Relaxed structures: Hf3NbFe8

In Hf3NbFe8, the spins of the Fe atoms were started parallel, alternating in sign from one plane of Fe to the next, or absent. The atoms, the lattice and the sizes of the moments relaxed in each state.

Hf3NbFe8 (P3m1), spins ferromagnetic, relaxed in PBE (Quantum ESPRESSO):
{"group": "P3m1", "cell": {"a": 4.919, "c": 8.004}, "sites": [["Fe", "1c", "2/3", "1/3", 0.501], ["Fe", "1c", "2/3", "1/3", 0.9989], ["Fe", "3d", 0.0032, 0.5016, 0.252], ["Fe", "3d", 0.3303, 0.1651, 0.7481], ["Hf", "1a", 0, 0, 0.0628], ["Hf", "1a", 0, 0, 0.4413], ["Hf", "1b", "1/3", "2/3", 0.9347], ["Nb", "1b", "1/3", "2/3", 0.561]]}

Hf3NbFe8 (P3m1), spins ferromagnetic, relaxed in r2SCAN (VASP):
{"group": "P3m1", "cell": {"a": 4.952, "c": 8.074}, "sites": [["Fe", "1c", "2/3", "1/3", 0.5001], ["Fe", "1c", "2/3", "1/3", 0.9998], ["Fe", "3d", 0.0021, 0.5011, 0.2513], ["Fe", "3d", 0.3305, 0.1652, 0.7491], ["Hf", "1a", 0, 0, 0.0616], ["Hf", "1a", 0, 0, 0.4414], ["Hf", "1b", "1/3", "2/3", 0.9358], ["Nb", "1b", "1/3", "2/3", 0.5602]]}

Hf3NbFe8 (P3m1), no spin, relaxed in PBE (Quantum ESPRESSO) (doubtful):
{"group": "P3m1", "cell": {"a": 4.814, "c": 7.957}, "sites": [["Fe", "1c", "2/3", "1/3", 0.4988], ["Fe", "1c", "2/3", "1/3", 0.9989], ["Fe", "3d", 0.009, 0.5045, 0.2521], ["Fe", "3d", 0.3262, 0.1631, 0.7471], ["Hf", "1a", 0, 0, 0.0652], ["Hf", "1a", 0, 0, 0.4379], ["Hf", "1b", "1/3", "2/3", 0.9333], ["Nb", "1b", "1/3", "2/3", 0.5682]]}

Hf3NbFe8 (P3m1), no spin, relaxed in r2SCAN (VASP):
{"group": "P3m1", "cell": {"a": 4.767, "c": 7.933}, "sites": [["Fe", "1c", "2/3", "1/3", 0.4983], ["Fe", "1c", "2/3", "1/3", 0.9982], ["Fe", "3d", 0.0093, 0.5046, 0.2517], ["Fe", "3d", 0.3255, 0.1628, 0.7476], ["Hf", "1a", 0, 0, 0.0661], ["Hf", "1a", 0, 0, 0.4366], ["Hf", "1b", "1/3", "2/3", 0.9334], ["Nb", "1b", "1/3", "2/3", 0.5695]]}
